Computed properties of Mo3NP (Cmcm)

Mo3NP was modelled from Cr3NP (Cmcm) by replacing Cr by Mo.

PBEsol: plane-wave DFT, gave the structure
HSE06: hybrid DFT, relaxed for itself
MACE-MPA-0: machine-learned potential, relaxed for itself
r2SCAN: meta-GGA DFT, relaxed for itself

Computing times, on virtual CPUs of a shared AMD EPYC server
Method | k-points | One run
PBEsol | 11×11×4 | 58 s on 1 CPU
r2SCAN | 11×11×4 | 45 s on 1 CPU
HSE06 | 10×10×4 | 55 s on 8 CPUs
MACE-MPA-0 | n/a | under 1 s on 1 CPU
PBEsol+DMFT (w2dynamics) | 12×12×4 | not given
One run is the wall time to compute the 10-atom cell from scratch, at fixed geometry with those k-points, plus any analysis of its bands, orbitals and charges, which differs between methods. DMFT's k-points and times are for primitive cells, which can have fewer atoms, and one run covers its bands and all the iterations of its loop.

A machine-learned potential finds that this structure, once disturbed, distorts and gains at least 48 meV per atom. The formation energy's elemental references include orthorhombic P. HSE06 tends to make a metal's bands too wide and its moments too large, so a GGA is often nearer to measurement. The density of states is a broadened average over interpolated bands, and can be 20% or more from the value at the Fermi level itself.

data_Mo3NP
_symmetry_space_group_name_H-M 'Cmcm'
_symmetry_Int_Tables_number 63
_cell_length_a 3.18
_cell_length_b 10.305
_cell_length_c 7.597
_cell_angle_alpha 90
_cell_angle_beta 90
_cell_angle_gamma 90
loop_
_atom_site_label
_atom_site_fract_x
_atom_site_fract_y
_atom_site_fract_z
N1 0 0 0
P1 0 0.2528 0.25
Mo1 0 0.0676 0.75
Mo2 0 0.6317 0.0565

Property | PBEsol | HSE06 | MACE-MPA-0 | r2SCAN
Formation energy (eV/atom) | −0.447 | −0.285 | −0.372 | −0.338
Volume per atom (Å³) | 12.45 | 12.40 | 12.47 | 12.65
Density of states at E_F (states/eV per atom) | 0.74 | 0.56 | n/a | 0.74
Highest phonon at Γ (cm⁻¹) | 658 | n/a | 474 | 631

It has no band gap in PBEsol, and the states at the Fermi level are mainly Mo d. It has none in HSE06 either. The hybrid HISS in a DFT program has no result, as it relaxes the parent to another structure. Dynamical mean-field theory (PBEsol+DMFT in w2dynamics; U = 3.7 eV and J = 0.53 eV on Mo d; a static U of 6 eV on N p and 2 eV on P p) describes the paramagnet at 600 K. Such results depend on U and J, and some true Mott insulators stay metals. The paramagnet is a Fermi liquid. It has a mass enhancement of 1.2 and no large unscreened d moment.

At 0 K, PBEsol finds it unstable against strain.